Mg6Ir2Au (P-3m1)

This crystal was derived from Mg6Ir2Rh (P-3m1) by replacing Rh by Au.

How was it computed?
Our DFT code relaxed the cell in r2SCAN, with our DFT code's soft PAW datasets, plane waves to 500 eV, Gaussian smearing of 0.1 eV. A copy was also relaxed with the hybrid HSE06 (our DFT code).

Computing times, on virtual CPUs of a shared AMD EPYC server
Method | k-points | One run
r2SCAN (our DFT code) | 8×8×4 | 52 s on 1 CPU
SCAN (VASP) | 8×8×4 | not given
SCAN+rVV10 (VASP) | 8×8×4 | not given
HSEsol (our DFT code) | 8×8×4 | 70 s on 6 CPUs
HSE06 (our DFT code) | 8×8×4 | 68 s on 6 CPUs
One run is the wall time to compute the 9-atom cell from scratch, at fixed geometry with those k-points, plus any analysis of its bands, orbitals and charges, which differs between methods.

The resistivity is only the part that phonons cause in a perfect, ordered crystal, by the Boltzmann equation with harmonic phonons and no thermal expansion. In tests, half of 74 compounds measured 1.1 to 2 times r2SCAN's value, or 1.2 to 2.1 times PBEsol's, in part from their defects. A quarter measured more, carbides often several times as much, and a few about a third less than was computed. Spin-orbit coupling is left out, and can matter with Au or Ir: in tests with Ta, W, Re, Ir and Pt, leaving it out put the resistivity 4 to 36% low. The mean over directions is the inverse of the mean conductivity, and is near a polycrystal's value. HSE06 tends to make a metal's bands too wide and its moments too large, so a GGA is often nearer to measurement.

Where are the atoms?
data_Mg6Ir2Au
_symmetry_space_group_name_H-M 'P-3m1'
_symmetry_Int_Tables_number 164
_cell_length_a 4.549
_cell_length_b 4.549
_cell_length_c 8.493
_cell_angle_alpha 90
_cell_angle_beta 90
_cell_angle_gamma 120
loop_
_atom_site_label
_atom_site_fract_x
_atom_site_fract_y
_atom_site_fract_z
Mg1 0 0 0.306
Mg2 0.3333 0.6667 0.0962
Mg3 0.3333 0.6667 0.4354
Au1 0 0 0
Ir1 0.6667 0.3333 0.2447

What does the calculation predict?
Property | Method and value
Formation energy (eV/atom) | r2SCAN gives −0.356, HSE06 gives −0.360
Volume per atom (Å³) | r2SCAN gives 16.91, HSE06 gives 16.91
Resistivity from phonons at 300 K (mean over directions), in μΩ cm | r2SCAN gives 18.0

It has no band gap in r2SCAN. It has none in HSEsol or HSE06 either.

What is known of its stability?
At 0 K, r2SCAN finds no imaginary vibration in a supercell of 162 atoms.